Crystal record: Mo6IrRh (P4/mmm)

Mo6IrRh was modelled from Mo6IrCu (P4/mmm; itself made from Mo3Pt by substitution) by replacing Cu by Rh.

Structure relaxed by r2SCAN in the program VASP. Relaxed separately: PBEsol (VASP) and the machine-learned potential MACE-MPA-0.

Computing times, on virtual CPUs of a shared Intel Xeon server
Method | k-points | One run
r2SCAN (VASP) | 10×10×5 | not given
r2SCAN (GPAW) | 10×10×5 | 5.9 min on 8 CPUs
PBEsol (VASP) | 10×10×5 | not given
MACE-MPA-0 | n/a | under 1 s on 1 CPU
One run is the wall time to compute the 8-atom cell from scratch, at fixed geometry with those k-points, plus any analysis of its bands, orbitals and charges, which differs between methods.

A machine-learned potential finds that this structure, once disturbed, distorts and gains at least 8 meV per atom. The density of states is a broadened average over interpolated bands, and can be 20% or more from the value at the Fermi level itself.

data_Mo6IrRh
_symmetry_space_group_name_H-M 'P4/mmm'
_symmetry_Int_Tables_number 123
_cell_length_a 3.942
_cell_length_b 3.942
_cell_length_c 7.854
_cell_angle_alpha 90
_cell_angle_beta 90
_cell_angle_gamma 90
loop_
_atom_site_label
_atom_site_fract_x
_atom_site_fract_y
_atom_site_fract_z
Rh1 0 0 0.5
Mo1 0.5 0.5 0
Mo2 0 0.5 0.2498
Mo3 0.5 0.5 0.5
Ir1 0 0 0

At 0 K, PBEsol finds no imaginary vibration at the zone centre, though MACE-MPA-0 finds a vibration that is very soft or unstable. In r2SCAN it is unstable against its elements.

Property | Method and value
Formation energy (eV/atom) | r2SCAN gives 0.055, PBEsol gives 0.029, MACE-MPA-0 gives 0.033
Volume per atom (Å³) | r2SCAN gives 15.25, PBEsol gives 14.95, MACE-MPA-0 gives 15.42
Bulk modulus (GPa) | PBEsol gives 289, MACE-MPA-0 gives 245
Density of states at E_F (states/eV per atom) | r2SCAN gives 1.02, PBEsol gives 1.07
Shear modulus (GPa) | PBEsol gives 99, MACE-MPA-0 gives 48
Debye temperature from elasticity (K) | PBEsol gives 389, MACE-MPA-0 gives 275

It has no band gap in r2SCAN, and the states at the Fermi level are mainly Mo d.